Triclinic Zn4Sn3GeN8 from first principles

This crystal was derived from ZnGeN2 (Pna21) by replacing 75% of the Ge by Sn in an ordered pattern.

Structure relaxed by HSE06 in our DFT code. Relaxed separately: r2SCAN (our DFT code) and the machine-learned potential PET-MAD-S 1.6.

Computing times, on virtual CPUs of a shared AMD EPYC server
Method | k-points | One run
HSE06 (our DFT code) | 3×3×3 | 2.9 min on 1 CPU
r2SCAN (our DFT code) | 5×4×5 | 3.7 min on 1 CPU
TM (VASP) | 5×4×5 | not given
GLLB-SC (GPAW) | 5×4×5 | not given
DD-RSH-CAM (our DFT code) | 3×2×3 | 2.4 min on 1 CPU
PET-MAD-S 1.6 | n/a | under 1 s on 1 CPU
One run is the wall time to compute the 16-atom cell from scratch, at fixed geometry with those k-points, plus any analysis of its bands, orbitals and charges, which differs between methods. One run of DD-RSH-CAM (our DFT code) leaves out the run for its permittivity. Semilocal runs correct the energies, forces and stresses of HSE06 (our DFT code) for a coarse k-mesh, and a single run's time leaves them out.

The HSE06 k-mesh is coarse, which can put its gap about 0.05 eV off.

Triclinic, P1 (No. 1), with a = 5.390 Å, b = 5.749 Å, c = 6.670 Å, α = 90.1°, β = 90.1°, γ = 90.0°
N (0.655, 0.081, 0.374), (0.118, 0.930, 0.605), (0.119, 0.426, 0.878), (0.619, 0.584, 0.128), (0.620, 0.080, 0.873), (0.118, 0.928, 0.145), (0.120, 0.390, 0.376), (0.621, 0.582, 0.623)
Zn (0.001, 0.084, 0.875), (0.502, 0.923, 0.128), (0.502, 0.408, 0.374), (0.001, 0.580, 0.621)
Ge (0.002, 0.084, 0.375)
Sn (0.502, 0.917, 0.616), (0.500, 0.416, 0.875), (0.000, 0.587, 0.136)

At 0 K, HSE06 finds no imaginary vibration at the zone centre. Its HSE06 energy of mixing from ZnGeN2 and ZnSnN2 in the Pna21 structure is +10 meV/atom.

Property | HSE06 | r2SCAN | PET-MAD-S 1.6
Band gap (eV) | 1.77 | 0.86 | n/a
Formation energy (eV/atom) | −0.038 | −0.140 | −0.187
Volume per atom (Å³) | 12.92 | 12.92 | 12.92
Bulk modulus (GPa) | n/a | n/a | 154
Harmonic-mean electron mass (m_e) | n/a | 0.103 | n/a
Harmonic-mean hole mass (m_e) | n/a | 0.31 | n/a

In HSE06 the gap is direct.